Relaxed structures: Hf2Nb2S7Te

In Hf2Nb2S7Te, one S atom in 14 (site 2 of 7) was replaced by N or As. All runs used one cell of 24 atoms, in which the atoms and the lattice relaxed.

Hf2Nb2S7Te (Cm), relaxed in r2SCAN+D3(BJ):
{"group": "Cm", "cell": {"a": 25.079, "b": 3.512, "c": 6.129, "beta": 103.98}, "sites": [["Hf", "2a", 0.2533, 0.5, 0.7515], ["Hf", "2a", 0.4906, 0, 0.4833], ["Nb", "2a", 0.2545, 0, 0.253], ["Nb", "2a", 0.4941, 0.5, 0.9989], ["S", "2a", 0.0538, 0.5, 0.22], ["S", "2a", 0.1927, 0, 0.5169], ["S", "2a", 0.1937, 0.5, 0.0315], ["S", "2a", 0.3144, 0, 0.9843], ["S", "2a", 0.3145, 0.5, 0.4761], ["S", "2a", 0.4315, 0.5, 0.2621], ["S", "2a", 0.4347, 0, 0.7751], ["Te", "2a", 0.0724, 0, 0.7473]]}

Hf2Nb2S7Te (Cm), relaxed in rVV10:
{"group": "Cm", "cell": {"a": 25.151, "b": 3.555, "c": 6.198, "beta": 104.09}, "sites": [["Hf", "2a", 0.0098, 0.5, 0.5172], ["Hf", "2a", 0.2467, 0, 0.2486], ["Nb", "2a", 0.006, 0, 0.0013], ["Nb", "2a", 0.2454, 0.5, 0.7468], ["S", "2a", 0.066, 0.5, 0.2253], ["S", "2a", 0.0693, 0, 0.7388], ["S", "2a", 0.1848, 0, 0.5233], ["S", "2a", 0.185, 0.5, 0.0154], ["S", "2a", 0.307, 0, 0.9687], ["S", "2a", 0.308, 0.5, 0.4837], ["S", "2a", 0.4456, 0, 0.779], ["Te", "2a", 0.4264, 0.5, 0.2519]]}

N substituting for S (site 2 of 7) in Hf2Nb2S7Te (Cm), 1 in 14, relaxed in r2SCAN+D3(BJ):
24
Lattice="0.0006 7.0161 0 1.5217 3.5082 -5.9009 -12.5394 1.7529 -0.1423" pbc="T T T"
S -6.225 7.014 -5.795
S -6.218 10.526 -5.793
S -10.122 10.523 -4.763
S -10.016 7.015 -4.715
Nb -5.022 5.263 -4.473
Nb -5.033 8.769 -4.477
S -0.627 3.518 -4.376
S -0.626 7.007 -4.377
S -3.859 3.504 -3.14
Hf 0.53 5.262 -3.051
S -3.859 7.02 -3.14
Hf 0.487 8.77 -3.015
S -6.984 5.262 -2.934
S -6.99 8.77 -2.933
Te -10.348 5.268 -1.618
Te -10.349 8.761 -1.618
Hf -5.822 3.507 -1.536
Hf -5.82 7.016 -1.533
S -1.309 5.262 -1.316
N -0.685 1.754 -1.178
Nb -0.24 0.148 -0.129
S -4.633 1.754 -0.149
Nb -0.24 3.36 -0.129
S -4.639 5.261 -0.145

N substituting for S (site 2 of 7) in Hf2Nb2S7Te (Cm), 1 in 14, relaxed in rVV10:
24
Lattice="0.0005 7.097 0 1.5357 3.5486 -5.9659 -12.5712 1.7734 -0.1221" pbc="T T T"
S -6.246 7.094 -5.844
S -6.239 10.648 -5.842
S -10.128 10.645 -4.789
S -10.019 7.096 -4.742
Nb -5.021 5.323 -4.509
Nb -5.033 8.87 -4.513
S -0.645 3.558 -4.427
S -0.644 7.088 -4.427
S -3.842 3.544 -3.161
S -3.842 7.101 -3.162
Hf 0.527 5.323 -3.088
Hf 0.486 8.871 -3.059
S -7.013 5.322 -2.955
S -7.02 8.871 -2.954
Te -10.344 5.331 -1.61
Te -10.345 8.861 -1.61
Hf -5.835 3.548 -1.541
Hf -5.832 7.097 -1.539
S -1.331 5.323 -1.33
N -0.697 1.774 -1.196
Nb -0.247 0.153 -0.136
S -4.625 1.775 -0.141
Nb -0.246 3.396 -0.136
S -4.632 5.321 -0.137

As substituting for S (site 2 of 7) in Hf2Nb2S7Te (Cm), 1 in 14, relaxed in r2SCAN+D3(BJ):
24
Lattice="0.0001 7.0544 0 1.5332 3.5272 -5.9529 -12.5328 1.7634 -0.1167" pbc="T T T"
S -6.182 7.051 -5.832
S -6.178 10.585 -5.834
S -9.986 7.054 -4.767
S -9.981 10.582 -4.738
Nb -4.993 5.289 -4.5
Nb -5.005 8.82 -4.509
S -0.572 3.52 -4.387
S -0.571 7.062 -4.387
S -3.845 3.522 -3.163
S -3.844 7.059 -3.167
Hf 0.624 8.818 -3.123
Hf 0.535 5.291 -3.039
S -6.95 5.291 -2.947
S -6.953 8.818 -2.944
Te -10.327 5.307 -1.598
Te -10.328 8.802 -1.598
Hf -5.801 3.528 -1.538
Hf -5.797 7.053 -1.538
As -1.469 1.764 -1.353
S -1.264 5.291 -1.354
S -4.619 1.764 -0.147
S -4.627 5.29 -0.142
Nb -0.165 0.068 -0.022
Nb -0.164 3.459 -0.022

As substituting for S (site 2 of 7) in Hf2Nb2S7Te (Cm), 1 in 14, relaxed in rVV10:
24
Lattice="0.0001 7.1382 0 1.5498 3.5691 -6.0145 -12.581 1.7843 -0.0953" pbc="T T T"
S -6.216 7.134 -5.879
S -6.21 10.711 -5.881
S -9.994 7.138 -4.793
S -9.985 10.707 -4.758
Nb -5.006 5.352 -4.534
Nb -5.019 8.924 -4.544
S -0.581 3.558 -4.432
S -0.581 7.15 -4.432
S -3.841 3.563 -3.184
S -3.84 7.144 -3.188
Hf 0.64 8.923 -3.165
Hf 0.534 5.354 -3.07
S -6.992 5.354 -2.968
S -6.994 8.922 -2.964
Te -10.332 5.372 -1.59
Te -10.332 8.904 -1.59
Hf -5.828 3.571 -1.544
Hf -5.822 7.136 -1.543
As -1.509 1.785 -1.366
S -1.278 5.354 -1.366
S -4.627 1.785 -0.14
S -4.634 5.353 -0.134
Nb -0.157 0.075 -0.025
Nb -0.157 3.494 -0.024
